Crystal record: Hf3ZrIn3 (P63/m)

The starting structure is a calculated one from the Alexandria database (agm003544016).

Method
Structure relaxed by r2SCAN in our DFT code. Also run on that structure: the hybrid HSE06 (our DFT code). Relaxed separately: PBEsol (our DFT code) and the machine-learned potential MACE-MPA-0.

Computing times, on virtual CPUs of a shared AMD EPYC server
Method | k-points | One run
r2SCAN (our DFT code) | 5×5×7 | 80 s on 1 CPU
r2SCAN (VASP) | 5×5×7 | not given
PBEsol (our DFT code) | 5×5×7 | 51 s on 1 CPU
r2SCAN+SOC (our DFT code) | 5×5×7 | 67 s on 4 CPUs
HSE06 (our DFT code) | 5×5×7 | 54 s on 16 CPUs
HISS (our DFT code) | 5×5×7 | 42 s on 16 CPUs
MACE-MPA-0 | n/a | under 1 s on 1 CPU
One run is the wall time to compute the 14-atom cell from scratch, at fixed geometry with those k-points, plus any analysis of its bands, orbitals and charges, which differs between methods.

HSE06 tends to make a metal's bands too wide and its moments too large, so a GGA is often nearer to measurement. The density of states is a broadened average over interpolated bands, and can be 20% or more from the value at the Fermi level itself.

Properties
Property | r2SCAN | HSE06 | PBEsol | MACE-MPA-0
Formation energy (eV/atom) | −0.212 | n/a | −0.187 | −0.119
Volume per atom (Å³) | 21.98 | n/a | 21.38 | 22.21
Bulk modulus (GPa) | n/a | n/a | 105 | 87
Density of states within 0.4 eV of E_F (states/eV per atom) | 0.64 | 0.48 | 0.72 | n/a
Shear modulus (GPa) | n/a | n/a | 39 | 32
Debye temperature from elasticity (K) | n/a | n/a | 229 | 209
Highest phonon at Γ (cm⁻¹) | n/a | n/a | 182 | 140

It has no band gap in r2SCAN, and the states at the Fermi level are mainly Hf d and Zr d. It has none in HSE06 or HISS either.

Stability
At 0 K, PBEsol finds no imaginary vibration at the zone centre.

Structure
The crystal is hexagonal (P63/m). Its primitive cell in fractional coordinates:
a, b, c = 8.405, 8.405, 5.03 Å; α, β, γ = 90°, 90°, 120°
Zr 0.3333 0.6667 0.25
Zr 0.6667 0.3333 0.75
In 0.4606 0.3786 0.25
In 0.5394 0.6214 0.75
In 0.082 0.4606 0.75
In 0.918 0.5394 0.25
In 0.6214 0.082 0.25
In 0.3786 0.918 0.75
Hf 0.0185 0.2283 0.25
Hf 0.9815 0.7717 0.75
Hf 0.7901 0.0185 0.75
Hf 0.2099 0.9815 0.25
Hf 0.7717 0.7901 0.25
Hf 0.2283 0.2099 0.75